Relaxed structures: IrPt2

In IrPt2, a fraction x of the Ir atoms was replaced by Co. Every composition used one cell of 12 atoms with 4 of these sites, and the atoms and the lattice relaxed.

IrPt2 (C2/m), relaxed in PBEsol (our DFT code):
{"group": "C2/m", "cell": {"a": 4.757, "b": 8.24, "c": 2.761, "beta": 125.42}, "sites": [["Ir", "2a", 0, 0, 0], ["Pt", "4g", 0, 0.3351, 0]]}

IrPt2 (C2/m), relaxed in SOGGA11 (VASP):
{"group": "C2/m", "cell": {"a": 4.777, "b": 8.27, "c": 2.773, "beta": 125.44}, "sites": [["Ir", "2a", 0, 0, 0], ["Pt", "4g", 0, 0.3349, 0]]}

IrPt2 (C2/m), relaxed in r2SCAN (our DFT code):
{"group": "C2/m", "cell": {"a": 4.78, "b": 8.273, "c": 2.781, "beta": 125.53}, "sites": [["Ir", "2a", 0, 0, 0], ["Pt", "4g", 0, 0.3352, 0]]}

IrPt2 (C2/m), relaxed in HSE06 (our DFT code):
{"group": "C2/m", "cell": {"a": 4.757, "b": 8.193, "c": 2.815, "beta": 126.28}, "sites": [["Ir", "2a", 0, 0, 0], ["Pt", "4g", 0, 0.3347, 0]]}

IrPt2 (started in C2/m), relaxed in HISS (our DFT code):
{"group": "Immm", "cell": {"a": 2.823, "b": 3.818, "c": 8.128}, "sites": [["Ir", "2a", 0, 0, 0], ["Pt", "4i", 0, 0, 0.3339]]}

CoIr3Pt8 (C2/m), spin-polarized, relaxed in r2SCAN (our DFT code) (doubtful):
{"group": "C2/m", "cell": {"a": 9.139, "b": 8.273, "c": 4.759, "beta": 100.3}, "sites": [["Co", "2a", 0, 0, 0], ["Ir", "2d", 0, 0.5, 0.5], ["Ir", "4i", 0.2474, 0.5, 0.2515], ["Pt", "4g", 0, 0.3328, 0], ["Pt", "4h", 0, 0.1613, 0.5], ["Pt", "8j", 0.2471, 0.1644, 0.2482]]}

CoIr3Pt8 (C2/m), spin-polarized, relaxed in HISS (our DFT code) (doubtful):
{"group": "C2/m", "cell": {"a": 9.115, "b": 8.315, "c": 4.761, "beta": 99.98}, "sites": [["Co", "2a", 0, 0, 0], ["Ir", "2d", 0, 0.5, 0.5], ["Ir", "4i", 0.2494, 0, 0.743], ["Pt", "4g", 0, 0.3352, 0], ["Pt", "4h", 0, 0.163, 0.5], ["Pt", "8j", 0.2496, 0.3353, 0.7527]]}

CoIrPt4 (C2/m), spin-polarized, relaxed in PBEsol (our DFT code):
{"group": "C2/m", "cell": {"a": 4.704, "b": 8.198, "c": 4.698, "beta": 109.28}, "sites": [["Co", "2a", 0, 0, 0], ["Ir", "2d", 0, 0.5, 0.5], ["Pt", "4g", 0, 0.3365, 0], ["Pt", "4h", 0, 0.1632, 0.5]]}

CoIrPt4 (C2/m), spin-polarized, relaxed in SOGGA11 (VASP):
{"group": "C2/m", "cell": {"a": 4.738, "b": 8.249, "c": 4.734, "beta": 109.33}, "sites": [["Co", "2a", 0, 0, 0], ["Ir", "2d", 0, 0.5, 0.5], ["Pt", "4g", 0, 0.3364, 0], ["Pt", "4h", 0, 0.1642, 0.5]]}

CoIrPt4 (C2/m), spin-polarized, relaxed in r2SCAN (our DFT code):
{"group": "C2/m", "cell": {"a": 4.733, "b": 8.271, "c": 4.73, "beta": 109.22}, "sites": [["Co", "2a", 0, 0, 0], ["Ir", "2d", 0, 0.5, 0.5], ["Pt", "4g", 0, 0.3368, 0], ["Pt", "4h", 0, 0.1639, 0.5]]}

CoIrPt4 (C2/m), spin-polarized, relaxed in HSE06 (our DFT code) (doubtful):
{"group": "C2/m", "cell": {"a": 4.726, "b": 8.303, "c": 4.744, "beta": 109.0}, "sites": [["Co", "2a", 0, 0, 0], ["Ir", "2d", 0, 0.5, 0.5], ["Pt", "4g", 0, 0.3375, 0], ["Pt", "4h", 0, 0.1654, 0.5]]}

CoIrPt4 (C2/m), spin-polarized, relaxed in HISS (our DFT code) (doubtful):
{"group": "C2/m", "cell": {"a": 4.72, "b": 8.327, "c": 4.731, "beta": 109.04}, "sites": [["Co", "2a", 0, 0, 0], ["Ir", "2d", 0, 0.5, 0.5], ["Pt", "4g", 0, 0.3379, 0], ["Pt", "4h", 0, 0.1652, 0.5]]}

Co3IrPt8 (C2/m), spin-polarized, relaxed in r2SCAN (our DFT code):
{"group": "C2/m", "cell": {"a": 9.019, "b": 8.275, "c": 4.688, "beta": 100.41}, "sites": [["Co", "2c", 0, 0, 0.5], ["Co", "4i", 0.2484, 0, 0.2473], ["Ir", "2b", 0, 0.5, 0], ["Pt", "4g", 0, 0.1608, 0], ["Pt", "4h", 0, 0.3351, 0.5], ["Pt", "8j", 0.2483, 0.162, 0.7479]]}

Co3IrPt8 (C2/m), spin-polarized, relaxed in HISS (our DFT code):
{"group": "C2/m", "cell": {"a": 9.035, "b": 8.398, "c": 4.68, "beta": 100.74}, "sites": [["Co", "2c", 0, 0, 0.5], ["Co", "4i", 0.25, 0, 0.2451], ["Ir", "2b", 0, 0.5, 0], ["Pt", "4g", 0, 0.1624, 0], ["Pt", "4h", 0, 0.3356, 0.5], ["Pt", "8j", 0.2494, 0.3396, 0.2515]]}

CoPt2 (C2/m), spin-polarized, relaxed in PBEsol (our DFT code):
{"group": "C2/m", "cell": {"a": 4.612, "b": 8.179, "c": 2.692, "beta": 125.7}, "sites": [["Co", "2a", 0, 0, 0], ["Pt", "4g", 0, 0.339, 0]]}

CoPt2 (C2/m), spin-polarized, relaxed in SOGGA11 (VASP):
{"group": "C2/m", "cell": {"a": 4.682, "b": 8.217, "c": 2.712, "beta": 125.38}, "sites": [["Co", "2a", 0, 0, 0], ["Pt", "4g", 0, 0.3376, 0]]}

CoPt2 (C2/m), spin-polarized, relaxed in r2SCAN (our DFT code):
{"group": "C2/m", "cell": {"a": 4.642, "b": 8.272, "c": 2.71, "beta": 125.71}, "sites": [["Co", "2a", 0, 0, 0], ["Pt", "4g", 0, 0.3391, 0]]}

CoPt2 (started in C2/m), spin-polarized, relaxed in HSE06 (our DFT code):
{"group": "Immm", "cell": {"a": 2.737, "b": 3.802, "c": 8.373}, "sites": [["Co", "2a", 0, 0, 0], ["Pt", "4i", 0, 0, 0.3399]]}

CoPt2 (C2/m), spin-polarized, relaxed in HISS (our DFT code):
{"group": "C2/m", "cell": {"a": 4.659, "b": 8.46, "c": 2.744, "beta": 126.05}, "sites": [["Co", "2a", 0, 0, 0], ["Pt", "4g", 0, 0.3411, 0]]}
